Relaxed structures: IrRh

One point defect at a time was put into IrRh: Rh vacancy; Ir-on-Rh antisite; Ir vacancy. The perfect cell has 32 atoms. Its lattice was held, and the atoms relaxed.

A neutral Rh vacancy in IrRh (Pmmn), 32-atom cell, relaxed in r2SCAN:
{"group": "Imm2", "cell": {"a": 7.646, "b": 10.798, "c": 10.812}, "sites": [["Ir", "2a", 0, 0, 0.1897], ["Ir", "2a", 0, 0, 0.6915], ["Ir", "2b", 0, 0.5, 0.1884], ["Ir", "2b", 0, 0.5, 0.6873], ["Ir", "4d", 0, 0.249, 0.6891], ["Ir", "4d", 0, 0.2493, 0.1879], ["Ir", "8e", 0.2472, 0.1244, 0.812], ["Ir", "8e", 0.2492, 0.3749, 0.8116], ["Rh", "2a", 0, 0, 0.4374], ["Rh", "2b", 0, 0.5, 0.4372], ["Rh", "2b", 0, 0.5, 0.9368], ["Rh", "4d", 0, 0.2482, 0.937], ["Rh", "4d", 0, 0.2504, 0.4374], ["Rh", "8e", 0.2446, 0.124, 0.0615], ["Rh", "8e", 0.2498, 0.3749, 0.0627]]}

A neutral Rh vacancy in IrRh (Pmmn), 32-atom cell, relaxed in PBEsol:
{"group": "Imm2", "cell": {"a": 7.613, "b": 10.753, "c": 10.76}, "sites": [["Ir", "2a", 0, 0, 0.1892], ["Ir", "2a", 0, 0, 0.6911], ["Ir", "2b", 0, 0.5, 0.1882], ["Ir", "2b", 0, 0.5, 0.6872], ["Ir", "4d", 0, 0.2493, 0.6887], ["Ir", "4d", 0, 0.2495, 0.188], ["Ir", "8e", 0.2472, 0.1244, 0.8123], ["Ir", "8e", 0.2493, 0.3749, 0.8118], ["Rh", "2a", 0, 0, 0.4375], ["Rh", "2b", 0, 0.5, 0.4372], ["Rh", "2b", 0, 0.5, 0.9369], ["Rh", "4d", 0, 0.2483, 0.9371], ["Rh", "4d", 0, 0.2504, 0.4375], ["Rh", "8e", 0.245, 0.1241, 0.0615], ["Rh", "8e", 0.2498, 0.375, 0.0626]]}

A neutral Ir-on-Rh antisite in IrRh (Pmmn), 32-atom cell, relaxed in r2SCAN:
{"group": "Imm2", "cell": {"a": 7.646, "b": 10.798, "c": 10.812}, "sites": [["Ir", "2a", 0, 0, 0.1875], ["Ir", "2a", 0, 0, 0.6883], ["Ir", "2a", 0, 0, 0.9371], ["Ir", "2b", 0, 0.5, 0.1883], ["Ir", "2b", 0, 0.5, 0.6888], ["Ir", "4d", 0, 0.2502, 0.688], ["Ir", "4d", 0, 0.2503, 0.1886], ["Ir", "8e", 0.2498, 0.1249, 0.8119], ["Ir", "8e", 0.25, 0.125, 0.3117], ["Rh", "2a", 0, 0, 0.4368], ["Rh", "2b", 0, 0.5, 0.4371], ["Rh", "2b", 0, 0.5, 0.9371], ["Rh", "4d", 0, 0.2494, 0.9371], ["Rh", "4d", 0, 0.2498, 0.4371], ["Rh", "8e", 0.2499, 0.1248, 0.0629], ["Rh", "8e", 0.25, 0.375, 0.063]]}

A neutral Ir-on-Rh antisite in IrRh (Pmmn), 32-atom cell, relaxed in PBEsol:
{"group": "Imm2", "cell": {"a": 7.613, "b": 10.753, "c": 10.76}, "sites": [["Ir", "2a", 0, 0, 0.1875], ["Ir", "2a", 0, 0, 0.688], ["Ir", "2a", 0, 0, 0.9373], ["Ir", "2b", 0, 0.5, 0.1881], ["Ir", "2b", 0, 0.5, 0.6885], ["Ir", "4d", 0, 0.2502, 0.6879], ["Ir", "4d", 0, 0.2502, 0.1883], ["Ir", "8e", 0.2499, 0.1249, 0.812], ["Ir", "8e", 0.25, 0.125, 0.3119], ["Rh", "2a", 0, 0, 0.437], ["Rh", "2b", 0, 0.5, 0.4372], ["Rh", "2b", 0, 0.5, 0.9372], ["Rh", "4d", 0, 0.2495, 0.9372], ["Rh", "4d", 0, 0.2498, 0.4372], ["Rh", "8e", 0.25, 0.1249, 0.0628], ["Rh", "8e", 0.25, 0.375, 0.0629]]}

A neutral Ir vacancy in IrRh (Pmmn), 32-atom cell, relaxed in r2SCAN:
{"group": "Imm2", "cell": {"a": 7.646, "b": 10.798, "c": 10.812}, "sites": [["Ir", "2a", 0, 0, 0.1881], ["Ir", "2b", 0, 0.5, 0.1891], ["Ir", "2b", 0, 0.5, 0.6887], ["Ir", "4d", 0, 0.2485, 0.6886], ["Ir", "4d", 0, 0.2504, 0.1879], ["Ir", "8e", 0.2477, 0.1242, 0.8114], ["Ir", "8e", 0.2499, 0.1249, 0.3116], ["Rh", "2a", 0, 0, 0.4371], ["Rh", "2a", 0, 0, 0.9329], ["Rh", "2b", 0, 0.5, 0.4378], ["Rh", "2b", 0, 0.5, 0.9379], ["Rh", "4d", 0, 0.2489, 0.936], ["Rh", "4d", 0, 0.2491, 0.4378], ["Rh", "8e", 0.2451, 0.1242, 0.5641], ["Rh", "8e", 0.2493, 0.125, 0.0629]]}

A neutral Ir vacancy in IrRh (Pmmn), 32-atom cell, relaxed in PBEsol:
{"group": "Imm2", "cell": {"a": 7.613, "b": 10.753, "c": 10.76}, "sites": [["Ir", "2a", 0, 0, 0.1878], ["Ir", "2b", 0, 0.5, 0.1887], ["Ir", "2b", 0, 0.5, 0.6885], ["Ir", "4d", 0, 0.2483, 0.6884], ["Ir", "4d", 0, 0.2504, 0.1877], ["Ir", "8e", 0.2476, 0.1241, 0.8116], ["Ir", "8e", 0.2499, 0.1249, 0.3118], ["Rh", "2a", 0, 0, 0.4372], ["Rh", "2a", 0, 0, 0.9333], ["Rh", "2b", 0, 0.5, 0.4378], ["Rh", "2b", 0, 0.5, 0.9379], ["Rh", "4d", 0, 0.2493, 0.9363], ["Rh", "4d", 0, 0.2495, 0.4376], ["Rh", "8e", 0.2455, 0.1242, 0.5639], ["Rh", "8e", 0.2494, 0.125, 0.0629]]}
